Relaxed structures: SbAs

In SbAs, a fraction x of the Sb atoms was replaced by Bi. Every composition used one cell of 12 atoms with 6 of these sites, and the atoms and the lattice relaxed.

SbAs (C2/m), relaxed in PBE:
{"group": "C2/m", "cell": {"a": 7.793, "b": 4.117, "c": 7.085, "beta": 108.64}, "sites": [["As", "4i", 0.1653, 0.5, 0.3975], ["Sb", "4i", 0.1451, 0, 0.8667]]}

BiAs (C2/m), relaxed in PBE:
{"group": "C2/m", "cell": {"a": 8.139, "b": 4.201, "c": 7.326, "beta": 109.98}, "sites": [["As", "4i", 0.1712, 0.5, 0.3992], ["Bi", "4i", 0.1383, 0, 0.8553]]}
